Computed properties of NbInO2 (P-6m2)

This crystal was built from NbInS2 (P-6m2) by replacing S by O.

Structure relaxed by PBEsol in the program VASP. Relaxed separately: the machine-learned potential MACE-MPA-0.

Computing times, on virtual CPUs of a shared server
Method | k-points | One run
PBEsol (VASP) | 15×15×5 | not given
r2SCAN (GPAW) | 15×15×5 | 3.4 min on 2 CPUs
MACE-MPA-0 | n/a | under 1 s on 1 CPU
One run is the wall time to compute the 4-atom cell from scratch, at fixed geometry with those k-points, plus any analysis of its bands, orbitals and charges, which differs between methods.

The plasma energy is the unscreened one, from the bands' slopes on the Fermi surface, which was sampled on a fine grid of its own, and not on the k-mesh. It is not the plasmon's energy, which is shifted by transitions between bands. Among metals that have been measured, Drude fits to optical data mostly come within 10% of such values for simple and noble metals. They are up to about 40% lower for transition metals and their compounds, and lower still for strongly correlated ones. The mean over directions is a root mean square, and can be far from the value in any one direction: here the values in the basal plane and along c differ by a factor of up to 2.1. The product ρλ of resistivity and mean free path follows from the Fermi surface alone, which was sampled on a fine grid of its own, and not on the k-mesh. It assumes one mean free path λ for all electrons, and gives neither ρ nor λ by itself. The smaller it is, the less resistivity a thin film's or wire's surfaces add. As a guide to real films it is rough: among metals that have been measured, fits to resistivity against thickness match it for some, and are larger for most, at times tenfold. The mean over directions is a harmonic one, and can be far from the value in any one direction: here the values in the basal plane and along c differ by a factor of up to 3.2.

The crystal is hexagonal (P-6m2). Its primitive cell in extended XYZ format, in Å:
4
Lattice="2.9572 0 0 -1.4786 2.561 0 0 0 7.1327" pbc="T T T"
O 0 1.707 4.813
O 0 1.707 2.32
Nb 1.479 0.854 3.566
In 0 1.707 0

Method | Formation energy (eV/atom) | Volume per atom (Å³) | Drude plasma energy (mean over directions), in eV | Resistivity times mean free path, ρλ (mean over directions), in 10⁻¹⁶ Ω m²
PBEsol | −1.971 | 13.50 | 3.43 | 20.7
MACE-MPA-0 | −1.864 | 14.22 | n/a | n/a

It has no band gap in PBEsol.

At 0 K, PBEsol finds no imaginary vibration at the zone centre.